Computed properties of TaIrZn2 (F-43m)

The starting structure is a calculated one from the Open Quantum Materials Database.

Structure relaxed by r2SCAN in our DFT code. Also run on that structure: the hybrid HSE06 (our DFT code). Relaxed separately: PBEsol (our DFT code) and the machine-learned potential PET-MAD-S 1.6+D3(BJ).

Computing times, on virtual CPUs of a shared AMD EPYC server
Method | k-points | One run
r2SCAN (our DFT code) | 9×9×9 | 22 s on 1 CPU
r2SCAN (VASP) | 9×9×9 | not given
PBEsol (our DFT code) | 9×9×9 | 17 s on 1 CPU
MGGAC (VASP) | 9×9×9 | not given
r2SCAN+SOC (our DFT code) | 9×9×9 | 34 s on 1 CPU
HISS (our DFT code) | 4×4×4 | 24 s on 1 CPU
HSE06 (our DFT code) | 4×4×4 | 24 s on 1 CPU
HSE06 (VASP) | 4×4×4 | not given
PET-MAD-S 1.6+D3(BJ) | n/a | under 1 s on 1 CPU
One run is the wall time to compute the 4-atom cell from scratch, at fixed geometry with those k-points, plus any analysis of its bands, orbitals and charges, which differs between methods. Semilocal runs correct the energies, forces and stresses of HISS (our DFT code), HSE06 (our DFT code) and HSE06 (VASP) for a coarse k-mesh, and a single run's time leaves them out.

Spin-orbit coupling is left out of the properties listed below, though the crystal holds Ir. The HSE06 k-mesh is coarse, which can put its gap about 0.1 eV off.

Property | Method and value
Band gap (eV) | r2SCAN gives 0.22, HSE06 gives 0.46, PBEsol gives 0.15
Formation energy (eV/atom) | r2SCAN gives −0.325, PBEsol gives −0.264, PET-MAD-S 1.6+D3(BJ) gives −0.279
Volume per atom (Å³) | r2SCAN gives 14.77, PBEsol gives 14.59, PET-MAD-S 1.6+D3(BJ) gives 14.59
Harmonic-mean electron mass (m_e) | HSE06 gives 0.695
Harmonic-mean hole mass (m_e) | HSE06 gives 0.49
Highest TO phonon at Γ (cm⁻¹) | PBEsol gives 196, PET-MAD-S 1.6+D3(BJ) gives 197

At 0 K, PBEsol finds it unstable against strain.

The crystal is cubic (F-43m). Its primitive cell in extended XYZ format, in Å:
4
Lattice="0 3.091 3.091 3.091 0 3.091 3.091 3.091 0" pbc="T T T"
Zn 3.091 3.091 3.091
Zn 1.545 1.545 1.545
Ta 0 0 0
Ir 4.636 4.636 4.636